Ge2BiSb3Se8 (C222)

Ge2BiSb3Se8 was built from Ge2BiSb3Te8 (C222; itself made from GeSb2Te4 by substitution) by replacing Te by Se.

Method
GPAW relaxed the cell in PBE, with GPAW's PBE PAW data sets, plane waves to 550 eV, Gaussian smearing of 0.02 eV. A copy was also relaxed with the machine-learned potential PET-MAD-S 1.6.

Computing times, on virtual CPUs of a shared server
Method | k-points | One run
PBE (GPAW) | 4×4×3 | 2.7 min on 4 CPUs
LAK (VASP) | 4×4×3 | not given
PET-MAD-S 1.6 | n/a | under 1 s on 1 CPU
One run is the wall time to compute the 14-atom cell from scratch, at fixed geometry with those k-points, plus any analysis of its bands, orbitals and charges, which differs between methods.

A machine-learned potential finds that this structure, once disturbed, distorts and gains at least 41 meV per atom.

Structure
Orthorhombic, C222 (No. 21), with a = 8.148 Å, b = 11.407 Å, c = 8.148 Å
Ge 2a (0, 0, 0), 2c (0, 1/2, 1/2)
Sb 2b (0, 1/2, 0), 4k (1/4, 3/4, 0.249)
Se 8l (0.253, 0.0014, 0.246), 4g (0, 0.2469, 0), 4h (0, 0.2568, 1/2)
Bi 2d (0, 0, 1/2)

Ge has 6 Se at 2.77 to 2.89 Å; Bi has 6 Se at 2.92 to 2.93 Å; Sb has 6 Se at 2.84 to 2.89 Å.

Properties
Property | PBE | PET-MAD-S 1.6
Formation energy (eV/atom) | −0.176 | −0.147
Volume per atom (Å³) | 27.05 | 26.76

It has no band gap in PBE.

Stability
At 0 K, PET-MAD-S 1.6 finds it unstable, with imaginary vibration at the zone centre (down to 145i cm⁻¹).